Relaxed structures: YCu2BiO2Se2

The Y and Bi atoms of YCu2BiO2Se2 were arranged in different patterns on the sites that they share. All patterns used one cell of 24 atoms with 6 of these sites, and the atoms and the lattice relaxed.

YCu2BiO2Se2 (Cmm2), P4mm order, relaxed in HSE06 (VASP):
{"group": "Cmm2", "cell": {"a": 5.496, "b": 5.506, "c": 8.896}, "sites": [["Bi", "2b", 0, 0.5, 0.2685], ["Cu", "4c", 0.25, 0.25, 0.6424], ["O", "4c", 0.25, 0.25, 0.1317], ["Se", "2a", 0, 0, 0.4669], ["Se", "2b", 0, 0.5, 0.8257], ["Y", "2a", 0, 0, 0.0037]]}

YCu2BiO2Se2 (started in Cmm2), P4mm order, relaxed in PBEsol (VASP):
{"group": "P4mm", "cell": {"a": 3.869, "c": 8.729}, "sites": [["Bi", "1b", 0.5, 0.5, 0.7281], ["Cu", "2c", 0, 0.5, 0.3544], ["O", "2c", 0, 0.5, 0.8709], ["Se", "1a", 0, 0, 0.5315], ["Se", "1b", 0.5, 0.5, 0.1756], ["Y", "1a", 0, 0, 0.0013]]}

YCu2BiO2Se2 (started in Cmm2), P4mm order, relaxed in r2SCAN (VASP):
{"group": "P4mm", "cell": {"a": 3.894, "c": 8.881}, "sites": [["Bi", "1b", 0.5, 0.5, 0.269], ["Cu", "2c", 0, 0.5, 0.644], ["O", "2c", 0, 0.5, 0.1304], ["Se", "1a", 0, 0, 0.4703], ["Se", "1b", 0.5, 0.5, 0.824], ["Y", "1a", 0, 0, 0.0008]]}

YCu2BiO2Se2 (Cmm2), Cmm2 order, relaxed in PBEsol (VASP):
{"group": "Cmm2", "cell": {"a": 5.481, "b": 16.404, "c": 8.72}, "sites": [["Bi", "2b", 0, 0.5, 0.9921], ["Bi", "4e", 0, 0.3318, 0.2643], ["Cu", "4c", 0.25, 0.25, 0.6288], ["Cu", "8f", 0.2469, 0.4168, 0.6325], ["O", "4c", 0.25, 0.25, 0.1178], ["O", "8f", 0.2463, 0.0833, 0.1298], ["Se", "2a", 0, 0, 0.8093], ["Se", "2b", 0, 0.5, 0.4517], ["Se", "4e", 0, 0.1639, 0.4538], ["Se", "4e", 0, 0.331, 0.8101], ["Y", "2a", 0, 0, 0.2649], ["Y", "4e", 0, 0.1654, 0.9909]]}

YCu2BiO2Se2 (Cm), relaxed in PBEsol (VASP):
{"group": "Cm", "cell": {"a": 16.44, "b": 5.476, "c": 8.716, "beta": 90.1}, "sites": [["Bi", "2a", 0.1664, 0, 0.2645], ["Bi", "2a", 0.3333, 0.5, 0.2685], ["Bi", "2a", 0.3343, 0, 0.9877], ["Cu", "4b", 0.0822, 0.2483, 0.6308], ["Cu", "4b", 0.2482, 0.2487, 0.6306], ["Cu", "4b", 0.4196, 0.2514, 0.6326], ["O", "4b", 0.0829, 0.2516, 0.1243], ["O", "4b", 0.2493, 0.2521, 0.123], ["O", "4b", 0.4179, 0.2499, 0.1298], ["Se", "2a", 0, 0, 0.4487], ["Se", "2a", 0.0025, 0.5, 0.813], ["Se", "2a", 0.1638, 0.5, 0.4532], ["Se", "2a", 0.1641, 0, 0.8106], ["Se", "2a", 0.3332, 0.5, 0.8057], ["Se", "2a", 0.3356, 0, 0.4574], ["Y", "2a", 0.0017, 0.5, 0.2602], ["Y", "2a", 0.1648, 0.5, 0.9909], ["Y", "2a", 0.5, 0.5, 0.9957]]}

YCu2BiO2Se2 (Cm), relaxed in r2SCAN (VASP):
{"group": "Cm", "cell": {"a": 16.533, "b": 5.512, "c": 8.865, "beta": 90.13}, "sites": [["Bi", "2a", 0.1659, 0, 0.261], ["Bi", "2a", 0.3335, 0.5, 0.2652], ["Bi", "2a", 0.3343, 0, 0.9913], ["Cu", "4b", 0.0821, 0.2481, 0.6298], ["Cu", "4b", 0.2483, 0.248, 0.6292], ["Cu", "4b", 0.4196, 0.2522, 0.6331], ["O", "4b", 0.0831, 0.2509, 0.1251], ["O", "4b", 0.2496, 0.2512, 0.1235], ["O", "4b", 0.4174, 0.2499, 0.1301], ["Se", "2a", 0.0032, 0.5, 0.8128], ["Se", "2a", 0.1634, 0.5, 0.4545], ["Se", "2a", 0.1637, 0, 0.8095], ["Se", "2a", 0.333, 0.5, 0.8048], ["Se", "2a", 0.3366, 0, 0.459], ["Se", "2a", 0.4998, 0.5, 0.4494], ["Y", "2a", 0.0017, 0.5, 0.2598], ["Y", "2a", 0.1649, 0.5, 0.9926], ["Y", "2a", 0.4999, 0.5, 0.997]]}
